Ba8SrCa3N4Bi4 (I4/mmm)

Ba8SrCa3N4Bi4 was modelled from Ba2SrNBi (P4/mmm) by replacing 75% of the Sr by Ca in an ordered pattern.

Method
We optimised the atoms and lattice with plane-wave r2SCAN in VASP, keeping the symmetry. We then ran the hybrid HSE06 (VASP) on the result. For comparison we relaxed it with PBEsol (VASP).

Computing times, on virtual CPUs of a shared Intel Xeon server
Method | k-points | One run
r2SCAN (VASP) | 3×3×3 | 7.5 min on 8 CPUs
PBEsol (VASP) | 3×3×3 | 7.8 min on 4 CPUs
HSE06 (VASP) | 2×2×2 | 11 min on 16 CPUs
One run is the wall time to compute the 20-atom cell from scratch, at fixed geometry with those k-points, plus any analysis of its bands, orbitals and charges, which differs between methods.

Spin-orbit coupling is left out of the properties listed below, though the crystal holds Bi.

Structure
The crystal is tetragonal (I4/mmm). Its primitive cell in extended XYZ format, in Å:
20
Lattice="-5.5545 -5.5545 -5.059 5.5545 5.5545 -5.059 5.5545 -5.5545 5.059" pbc="T T T"
N 0 0 -7.707
N 0 -5.555 -2.529
N 5.555 0 -2.529
N 0 0 -2.411
Ca 0 0 0
Ca 5.555 0 0
Ca 0 -5.555 0
Sr 0 0 -5.059
Ba 5.555 -2.774 -2.564
Ba 0 -2.78 -2.494
Ba 5.555 2.774 -2.564
Ba 0 -8.329 -2.494
Ba -2.774 -5.555 -2.564
Ba 2.774 -5.555 -2.564
Ba 8.329 0 -2.494
Ba 2.78 0 -2.494
Bi -2.748 -2.748 -5.059
Bi 2.748 -2.748 -5.059
Bi 2.807 -2.807 0
Bi 2.748 2.748 -5.059

Stability
At 0 K, the machine-learned potential SevenNet-0 finds no imaginary vibration at the zone centre.

Properties
Band gap (eV): r2SCAN gives 0.00, HSE06 gives 0.16, PBEsol gives 0.00
Formation energy (eV/atom): r2SCAN gives −1.011, PBEsol gives −0.887
Volume per atom (Å³): r2SCAN gives 31.22, PBEsol gives 30.07

It has no band gap in r2SCAN. GAM in the program VASP disagrees on the formation energy, giving −0.400 eV/atom.